AuYH4 (Cmmm)

This crystal was modelled from AuInH4 (Cmmm; itself made from MgF2 by substitution) by replacing In by Ga, then replacing Ga by Y.

How was it computed?
The geometry is from rev-vdW-DF2 (VASP, 520 eV cutoff) under symmetry constraints.

Computing times, on virtual CPUs of a shared server
Method | k-points | One run
rev-vdW-DF2 (VASP) | 9×9×11 | 88 s on 1 CPU
r2SCAN+rVV10 (VASP) | 9×9×11 | 3.6 min on 2 CPUs
One run is the wall time to compute the 6-atom cell from scratch, at fixed geometry with those k-points, plus any analysis of its bands, orbitals and charges, which differs between methods.

The cell's proportions changed by 52% as it relaxed. A machine-learned potential finds that this structure, once disturbed, distorts and gains at least 115 meV per atom. The density of states is a broadened average over interpolated bands, and can be 20% or more from the value at the Fermi level itself.

What does the calculation predict?
Formation energy (eV/atom): rev-vdW-DF2 gives −0.170
Volume per atom (Å³): rev-vdW-DF2 gives 10.85
Density of states at E_F (states/eV per atom): rev-vdW-DF2 gives 0.08

It has no band gap in rev-vdW-DF2, and the states at the Fermi level are mainly Y d and Au d. Local-orbital LDA in the program SIESTA has no result, as it relaxes the parent to another structure.

Where are the atoms?
The crystal is orthorhombic (Cmmm). Its primitive cell in POSCAR format:
AuYH4
1.0
3.2019 -2.3359 0
3.2019 2.3359 0
0 0 4.3532
H Y Au
4 1 1
Direct
0.3498 0.6502 0
0.8397 0.8397 0.5
0.6502 0.3498 0
0.1603 0.1603 0.5
0.5 0.5 0.5
0 0 0